LaIr2Ge (I41/amd)

The starting structure is a calculated one, made by putting other elements into a structure from the Materials Project or the Crystallography Open Database and relaxing it with the learned potential PET-OMat.

How was it computed?
Structure relaxed by r2SCAN in our DFT code. Relaxed separately: PBEsol (our DFT code), the machine-learned potential MACE-MPA-0 and the hybrid HSE06 (our DFT code).

Computing times, on virtual CPUs of a shared AMD EPYC server
Method | k-points | One run
r2SCAN (our DFT code) | 8×8×8 | 2 min on 2 CPUs
r2SCAN (VASP) | 8×8×8 | not given
PBEsol (our DFT code) | 8×8×8 | 92 s on 2 CPUs
MS1 (VASP) | 8×8×8 | not given
rSCAN (VASP) | 8×8×8 | not given
HSE06 (our DFT code) | 8×8×8 | 2.3 min on 16 CPUs
MACE-MPA-0 | n/a | under 1 s on 1 CPU
One run is the wall time to compute the 16-atom cell from scratch, at fixed geometry with those k-points, plus any analysis of its bands, orbitals and charges, which differs between methods.

HSE06 tends to make a metal's bands too wide and its moments too large, so a GGA is often nearer to measurement. The density of states is a broadened average over interpolated bands, and can be 20% or more from the value at the Fermi level itself. The k-mesh alone can make changes of about 3% in the density of states, so its trend here is hardly resolved.

What does the calculation predict?
Property | r2SCAN | PBEsol | MACE-MPA-0 | HSE06
Formation energy (eV/atom) | −0.869 | −0.753 | −0.773 | −0.921
Bulk modulus (GPa) | n/a | 164 | 140 | n/a
Density of states within 0.4 eV of E_F (states/eV per atom) | 0.38 | 0.43 | n/a | 0.29
Shear modulus (GPa) | n/a | 60 | 43 | n/a

What is known of its stability?
At 0 K, PBEsol finds no imaginary vibration at the zone centre.

Where are the atoms?
The crystal is tetragonal (I41/amd). Its primitive cell in POSCAR format:
LaIr2Ge
1.0
0 -4.1919 0
-4.1919 0 0
-2.096 -2.096 -18.0302
Ge La Ir
4 4 8
Direct
0.7868 0.7868 0.4264
0.9632 0.4632 0.0736
0.5368 0.0368 0.9264
0.2132 0.2132 0.5736
0.6748 0.6748 0.6503
0.0752 0.5752 0.8497
0.4248 0.9248 0.1503
0.3252 0.3252 0.3497
0.25 0.75 0.5
0.5 0.5 0
0 0 0
0.75 0.25 0.5
0.8556 0.8556 0.2888
0.8944 0.3944 0.2112
0.6056 0.1056 0.7888
0.1444 0.1444 0.7112